Relaxed structures: MgCu2O3

Films of MgCu2O3 with (100) faces were cut to different thicknesses. Each has the bulk's composition, and bare surfaces. The in-plane lattice was held at the bulk's, and all atoms relaxed.

MgCu2O3 (Pmmn), spin-polarized, relaxed in PBE (VASP):
{"group": "Pmmn", "origin": 2, "cell": {"a": 4.066, "b": 9.508, "c": 3.244}, "sites": [["Cu", "4e", 0.25, 0.5868, 0.8452], ["Mg", "2a", 0.25, 0.25, 0.6078], ["O", "2b", 0.25, 0.75, 0.5008], ["O", "4e", 0.25, 0.0982, 0.101]]}

The (100) surface of MgCu2O3 (Pmmn), 4.1 Å film, spin-polarized, relaxed in PBE (VASP):
12
Lattice="9.5104 0 0 0 3.2437 0 0 0 15.0332" pbc="T T F"
O 0 1.265 6.362
Cu 1.617 0.416 6.491
Cu 7.893 0.416 6.491
O 3.402 3.137 6.508
O 6.108 3.137 6.508
Mg 4.755 1.498 6.649
Mg 0 1.745 8.384
O 1.353 0.106 8.526
O 8.157 0.106 8.526
Cu 3.138 2.828 8.542
Cu 6.372 2.828 8.542
O 4.755 1.979 8.671

The (100) surface of MgCu2O3 (Pmmn), 6.1 Å film, spin-polarized, relaxed in PBE (VASP):
18
Lattice="9.5104 0 0 0 3.2437 0 0 0 17.0664" pbc="T T F"
Cu 1.598 0.424 6.495
Cu 7.913 0.424 6.495
O 0 1.328 6.458
O 3.375 3.061 6.525
O 6.135 3.061 6.525
Mg 4.755 1.426 6.551
O 1.393 0.217 8.533
O 8.118 0.217 8.533
O 4.755 1.735 8.533
Mg 0 1.829 8.533
Cu 3.232 2.872 8.533
Cu 6.279 2.872 8.533
Mg 4.755 1.426 10.516
O 3.375 3.061 10.541
O 6.135 3.061 10.541
Cu 1.598 0.424 10.572
Cu 7.913 0.424 10.572
O 0 1.328 10.609

The (100) surface of MgCu2O3 (Pmmn), 8.1 Å film, spin-polarized, relaxed in PBE (VASP):
24
Lattice="9.5104 0 0 0 3.2437 0 0 0 19.0996" pbc="T T F"
Cu 1.613 0.442 6.413
Cu 7.897 0.442 6.413
O 0 1.31 6.481
O 3.374 3.054 6.535
O 6.136 3.054 6.535
Mg 4.755 1.421 6.551
Mg 0 1.896 8.466
Cu 3.234 2.863 8.502
Cu 6.276 2.863 8.502
O 4.755 1.737 8.557
O 1.437 0.288 8.656
O 8.073 0.288 8.656
O 3.318 2.955 10.443
O 6.192 2.955 10.443
O 0 1.507 10.543
Cu 1.521 0.381 10.597
Cu 7.99 0.381 10.597
Mg 4.755 1.348 10.634
Mg 0 1.823 12.549
O 1.381 0.19 12.565
O 8.13 0.19 12.565
O 4.755 1.934 12.619
Cu 3.142 2.801 12.687
Cu 6.369 2.801 12.687
